Crystal record: Sb2SeTe2 (P2/m)

The starting structure is that of Sb2Te3 (R-3m), with 1/3 of the Te replaced by Se in one ordered arrangement.

We optimised the atoms and lattice with plane-wave rev-vdW-DF2 in VASP, keeping the symmetry. For comparison we relaxed it with the hybrid HSE06+D3(BJ) (VASP).

Computing times, on virtual CPUs of a shared Intel Xeon server
Method | k-points | One run
rev-vdW-DF2 (VASP) | 3×6×2 | 1.8 min on 1 CPU
r2SCAN+D3(BJ) (VASP) | 3×6×2 | 3.6 min on 1 CPU
SCAN0 (VASP) | 2×3×1 | 2.2 min on 1 CPU
HSE06+D3(BJ) (VASP) | 2×5×2 | 2.5 min on 16 CPUs
One run is the wall time to compute the 10-atom cell from scratch, at fixed geometry with those k-points, plus any analysis of its bands, orbitals and charges, which differs between methods. Semilocal runs correct the energies, forces and stresses of HSE06+D3(BJ) (VASP) for a coarse k-mesh, and a single run's time leaves them out.

Spin-orbit coupling is left out of the properties listed below, though the crystal holds Sb and Te. HSE06+D3(BJ) (VASP): In tests on layered crystals, this functional made a layer's own lattice about 1% too small, and put the layers about 3% too close. The HSE06+D3(BJ) k-mesh is coarse, which can put its gap about 0.1 eV off.

Band gap (eV): rev-vdW-DF2 gives 0.06, HSE06+D3(BJ) gives 0.22
Formation energy (eV/atom): rev-vdW-DF2 gives −0.153, HSE06+D3(BJ) gives −0.159
Volume per atom (Å³): rev-vdW-DF2 gives 31.23, HSE06+D3(BJ) gives 28.74
Bulk modulus (GPa): rev-vdW-DF2 gives 29

The rev-vdW-DF2 gap is so narrow that the bands may be crossed or inverted. SCAN0 typically makes a semiconductor's gap 0.7 eV too wide. The hybrid SCAN0 in the program VASP disagrees on the band gap, giving 0.85 eV.

The measured band gap is 0.242 eV at 300 K (Kovalenko et al., 2025; one of 2 reports; on samples of about this composition whose sites are disordered), while HSE06+D3(BJ) gives 0.22 eV. The measured bulk modulus is 44 GPa at 295 K (Zhao et al., 2017; on samples of about this composition whose sites are disordered), while rev-vdW-DF2 gives 29 GPa.

At 0 K, rev-vdW-DF2 finds no imaginary vibration at the zone centre.

The crystal is monoclinic (P2/m). Its primitive cell in extended XYZ format, in Å:
10
Lattice="7.3029 0 0.0983 0 4.2253 0 -2.3034 0 10.0898" pbc="T T T"
Se 4.844 0 3.584
Se 0.156 0 6.604
Sb 2.55 0 8.097
Sb 2.45 0 2.092
Sb -1.036 2.113 8.098
Sb 6.035 2.113 2.09
Te 0 0 0
Te 1.156 2.113 3.808
Te 3.844 2.113 6.38
Te 3.651 2.113 0.049